Computed properties of Mo3B4 (Immm)

This crystal was modelled from Nb3B4 (Immm) by replacing Nb by Mo.

How was it computed?
We optimised the atoms and lattice with plane-wave r2SCAN in our DFT code, keeping the symmetry. We then ran RPA@r2SCAN (VASP) on the result. For comparison we relaxed it with the hybrid HSE06 (our DFT code) and PBEsol (our DFT code).

Computing times, on virtual CPUs of a shared AMD EPYC server
Method | k-points | One run
r2SCAN (our DFT code) | 11×11×11 | 61 s on 1 CPU
r2SCAN (VASP) | 11×11×11 | not given
PBEsol (our DFT code) | 11×11×11 | 32 s on 1 CPU
r2SCAN+D3(BJ)-ATM (our DFT code) | 11×11×11 | 31 s on 1 CPU
r2SCAN-L (VASP) | 11×11×11 | not given
HSE06 (our DFT code) | 9×9×9 | 41 s on 4 CPUs
RPA@r2SCAN (VASP) | n/a | not given
PBEsol+DMFT (w2dynamics) | 12×12×12 | not given
One run is the wall time to compute the 7-atom cell from scratch, at fixed geometry with those k-points, plus any analysis of its bands, orbitals and charges, which differs between methods. The RPA's time for a cell covers about twenty starts of its program, on the primitive cell and several k-meshes, which count as one run. DMFT's k-points and times are for primitive cells, which can have fewer atoms, and one run covers its bands and all the iterations of its loop.

The RPA's numerical error is about 5 meV per atom in a crystal with a clear gap and 15 in one without, or at times three times that, so it doesn't resolve smaller differences. HSE06 tends to make a metal's bands too wide and its moments too large, so a GGA is often nearer to measurement. The density of states is a broadened average over interpolated bands, and can be 20% or more from the value at the Fermi level itself.

What does the calculation predict?
Property | Method and value
Formation energy (eV/atom) | r2SCAN gives −0.434, HSE06 gives −0.449, PBEsol gives −0.489, RPA@r2SCAN gives −0.419
Volume per atom (Å³) | r2SCAN gives 9.60, HSE06 gives 9.47, PBEsol gives 9.49
Bulk modulus (GPa) | HSE06 gives 337, PBEsol gives 326
Density of states at E_F (states/eV per atom) | r2SCAN gives 0.41, HSE06 gives 0.35, PBEsol gives 0.43
Shear modulus (GPa) | HSE06 gives 206, PBEsol gives 193
Debye temperature from elasticity (K) | HSE06 gives 778, PBEsol gives 754

It has no band gap in r2SCAN, and the states at the Fermi level are mainly Mo d. It has none in HSE06 either. Dynamical mean-field theory (PBEsol+DMFT in w2dynamics; U = 3.2 eV and J = 0.53 eV on Mo d) describes the paramagnet at 600 K. Such results depend on U and J. The paramagnet is a Fermi liquid. It has a mass enhancement of 1.1 and no large unscreened d moment.

What is known of its stability?
At 0 K, r2SCAN finds no imaginary vibration at the zone centre.

Where are the atoms?
The crystal is orthorhombic (Immm). Its primitive cell in fractional coordinates:
a, b, c = 3.072, 3.149, 7.29 Å; α, β, γ = 102.47°, 102.16°, 90°
B 0.5648 0.5648 0.1296
B 0.4352 0.4352 0.8704
B 0.1355 0.6355 0.2709
B 0.8645 0.3645 0.7291
Mo 0 0 0
Mo 0.3168 0.8168 0.6336
Mo 0.6832 0.1832 0.3664